Relaxed structures: SnGeSi

Films of SnGeSi with (010) faces were cut to different thicknesses. Hydrogen caps every broken bond. Indices refer to the conventional cell of the ordered crystal (Cm). The in-plane lattice was held at the bulk's, and all atoms relaxed.

SnGeSi (Cm), relaxed in PBE (GPAW):
{"group": "Cm", "cell": {"a": 13.891, "b": 4.206, "c": 5.97, "beta": 115.13}, "sites": [["Ge", "2a", 0.0011, 0.5, 0.2201], ["Ge", "2a", 0.1752, 0, 0.9407], ["Si", "2a", 0.1613, 0.5, 0.1501], ["Si", "2a", 0.3317, 0, 0.8545], ["Sn", "2a", 0.008, 0, 0.4966], ["Sn", "2a", 0.3227, 0.5, 0.588]]}

The (010) surface of SnGeSi (Cm), 4.2 Å film, hydrogen-capped, relaxed in PBE (GPAW):
24
Lattice="12.5763 -0.0003 0 -0.0339 5.9699 0 0 0 17.9258" pbc="T T F"
H 6.571 0.931 6.247
H 3.865 3.51 6.272
H 8.647 3.506 6.746
H 1.86 0.926 6.79
H 10.478 0.766 6.941
H 12.526 3.703 6.893
Sn 6.418 0.002 7.702
Sn 4.008 4.453 7.718
Si 1.968 0.03 7.996
Ge 8.516 4.428 8.004
Ge 12.534 4.627 8.16
Si 10.456 5.852 8.161
Ge 6.263 1.642 9.766
Si 4.185 2.867 9.765
Ge 2.245 1.444 9.921
Si 8.239 3.015 9.93
Sn 10.313 1.467 10.208
Sn 0.113 2.987 10.224
H 6.255 0.718 11.033
H 4.173 3.751 10.985
H 8.131 3.911 11.136
H 2.376 0.521 11.18
H 10.17 0.525 11.654
H 0.266 3.916 11.679

The (010) surface of SnGeSi (Cm), 6.3 Å film, hydrogen-capped, relaxed in PBE (GPAW):
30
Lattice="12.5763 -0.0003 0 -0.0339 5.9699 0 0 0 20.0289" pbc="T T F"
H 6.469 0.978 6.447
H 3.96 3.446 6.486
H 0.082 3.807 6.615
H 10.343 0.683 6.691
H 2.091 0.98 6.838
H 8.424 3.45 6.792
Sn 6.397 0.035 7.903
Sn 4.027 4.416 7.924
Ge -0.02 4.669 7.921
Si 10.434 5.82 7.94
Si 2.012 0.052 8.023
Ge 8.479 4.407 8.034
Ge 2.178 1.417 10.014
Sn 10.357 1.409 10.014
Ge 6.289 1.659 10.014
Si 4.155 2.852 10.014
Si 8.308 3.03 10.014
Sn 0.072 3.053 10.014
Si 2.012 0.052 12.006
Ge 8.479 4.407 11.995
Sn 6.397 0.035 12.126
Sn 4.027 4.416 12.105
Ge -0.02 4.669 12.108
Si 10.434 5.82 12.089
H 2.091 0.98 13.191
H 8.424 3.45 13.237
H 10.343 0.683 13.338
H 0.082 3.807 13.414
H 3.96 3.446 13.543
H 6.469 0.978 13.582

The (010) surface of SnGeSi (Cm), 8.4 Å film, hydrogen-capped, relaxed in PBE (GPAW):
36
Lattice="12.5763 -0.0003 0 -0.0339 5.9699 0 0 0 22.1321" pbc="T T F"
H 6.51 0.919 6.372
H 3.914 3.491 6.426
H 0.074 3.808 6.636
H 10.349 0.696 6.725
H 8.471 3.42 6.84
H 2.054 1.012 6.889
Sn 6.409 0.017 7.854
Sn 4.012 4.428 7.885
Ge -0.024 4.666 7.946
Si 10.438 5.827 7.972
Si 1.998 0.058 8.056
Ge 8.496 4.403 8.064
Ge 6.292 1.667 9.945
Si 4.155 2.846 9.961
Ge 2.178 1.412 10.059
Sn 10.357 1.4 10.062
Si 8.308 3.036 10.053
Sn 0.07 3.061 10.053
Si 2.037 0.051 12.079
Sn 6.376 0.076 12.08
Sn 4.051 4.385 12.07
Ge 8.449 4.397 12.073
Ge -0.013 4.652 12.187
Si 10.426 5.831 12.171
Ge 2.225 1.418 14.068
Si 8.269 3.043 14.076
Sn 10.317 1.443 14.247
Ge 6.281 1.681 14.186
Si 4.166 2.843 14.16
Sn 0.104 3.002 14.278
H 8.325 3.996 15.243
H 2.2 0.435 15.292
H 4.044 3.681 15.407
H 6.379 0.823 15.496
H 10.219 0.506 15.706
H 0.205 3.904 15.76
